Relaxed structures: Li4Ag2InBi

Films of Li4Ag2InBi with (11-20) faces were cut to different thicknesses. Each has the bulk's composition, and bare surfaces. Indices refer to the conventional cell of the ordered crystal (R3m). On the cubic axes of the simpler crystal in which In and Bi aren't told apart, (11-20) is of the type {110}. The in-plane lattice was held at the bulk's, and all atoms relaxed.

The (11-20) surface of Li4Ag2InBi (R3m), 4.6 Å film, relaxed in PBEsol:
16
Lattice="8.1459 0 0 -2.6472 7.595 0 0 0 15.3219" pbc="T T F"
Li 1.583 1.827 6.326
Bi 6.726 3.838 6.261
Li 4.276 5.491 6.277
In 3.929 0.121 6.506
Li 1.184 4.922 6.473
Li 6.666 1.019 6.649
Ag -1.192 6.613 6.936
Ag 4.22 2.751 7.001
Ag 2.896 6.549 8.321
Ag 0.132 2.816 8.386
Li 5.342 4.817 8.673
Li 2.508 1.124 8.849
In 2.606 3.918 8.816
Li 5.6 1.693 9.045
Li 0.259 5.625 8.996
Bi 8.05 0.04 9.06

The (11-20) surface of Li4Ag2InBi (R3m), 7.0 Å film, relaxed in PBEsol:
24
Lattice="8.1459 0 0 -2.6472 7.595 0 0 0 17.6437" pbc="T T F"
Li 6.643 1.079 6.282
Bi 6.777 3.836 6.253
Li 1.277 4.854 6.463
In 4.073 0.066 6.587
Li 1.374 1.921 6.708
Li 4.288 5.611 6.681
Ag -1.085 6.616 6.72
Ag 4.195 2.786 6.852
Bi 7.997 0.033 8.822
Li 2.659 0.942 8.822
Li 5.596 1.746 8.822
Ag -0.1 2.988 8.822
In 2.577 3.8 8.822
Li 5.588 4.565 8.822
Li 0.098 5.603 8.822
Ag 2.677 6.532 8.822
Ag 4.195 2.786 10.792
Li 1.374 1.921 10.936
Ag -1.085 6.616 10.924
Li 4.288 5.611 10.963
In 4.073 0.066 11.056
Li 1.277 4.854 11.181
Li 6.643 1.079 11.361
Bi 6.777 3.836 11.391

The (11-20) surface of Li4Ag2InBi (R3m), 9.3 Å film, relaxed in PBEsol:
32
Lattice="8.1459 0 0 -2.6472 7.595 0 0 0 19.9656" pbc="T T F"
Bi 6.804 3.801 6.099
In 3.983 0.097 6.371
Li 1.488 1.858 6.538
Li 6.583 1.082 6.641
Li 4.226 5.606 6.591
Li 1.22 4.885 6.717
Ag -1.079 6.525 6.796
Ag 4.269 2.759 6.87
Ag 0.02 3.006 8.596
Li 5.626 4.605 8.61
Ag 2.6 6.627 8.642
Bi 8.057 0.01 8.817
Li 2.75 0.925 8.77
In 2.74 3.805 8.88
Li 5.493 1.837 9.149
Li 0.003 5.737 9.139
Li 1.327 1.939 10.827
Li 4.169 5.634 10.816
In 4.064 0.007 11.085
Bi 6.733 3.808 11.148
Li 1.427 4.723 11.195
Ag 3.924 2.829 11.323
Li 6.949 0.808 11.356
Ag -1.304 6.804 11.369
Ag 2.945 6.556 13.096
Li 2.544 1.088 13.249
Ag 0.244 2.727 13.17
Li 5.26 4.88 13.325
Li 5.549 1.809 13.375
Li 0.164 5.656 13.428
In 2.659 3.895 13.594
Bi 8.128 0.004 13.867

The (11-20) surface of Li4Ag2InBi (R3m), 11.6 Å film, relaxed in PBEsol:
40
Lattice="8.1459 0 0 -2.6472 7.595 0 0 0 22.2875" pbc="T T F"
Bi 6.765 3.836 6.158
Li 6.623 1.115 6.5
In 4.061 0.071 6.593
Li 1.523 1.846 6.64
Li 1.249 4.844 6.598
Li 4.238 5.618 6.607
Ag 4.231 2.778 6.807
Ag -1.035 6.537 6.778
Bi 8.055 0.036 8.744
Ag -0.012 2.996 8.653
Li 5.548 4.657 8.726
In 2.7 3.796 8.799
Ag 2.709 6.573 8.823
Li 2.679 0.961 8.986
Li 5.437 1.85 9.014
Li 0.101 5.691 9.032
Li 6.796 0.845 11.144
Li 1.215 2.027 11.144
Ag 3.903 2.807 11.144
Bi 6.748 3.777 11.144
Li 1.485 4.712 11.144
Li 4.179 5.585 11.144
Ag -1.231 6.784 11.144
In 1.477 7.562 11.144
Li 2.679 0.961 13.301
Li 5.437 1.85 13.273
Li 0.101 5.691 13.255
Bi 8.055 0.036 13.543
In 2.7 3.796 13.488
Ag 2.709 6.573 13.464
Ag -0.012 2.996 13.634
Li 5.548 4.657 13.561
Ag 4.231 2.778 15.48
Ag -1.035 6.537 15.509
Li 1.523 1.846 15.648
In 4.061 0.071 15.695
Li 1.249 4.844 15.689
Li 4.238 5.618 15.681
Li 6.623 1.115 15.787
Bi 6.765 3.836 16.129
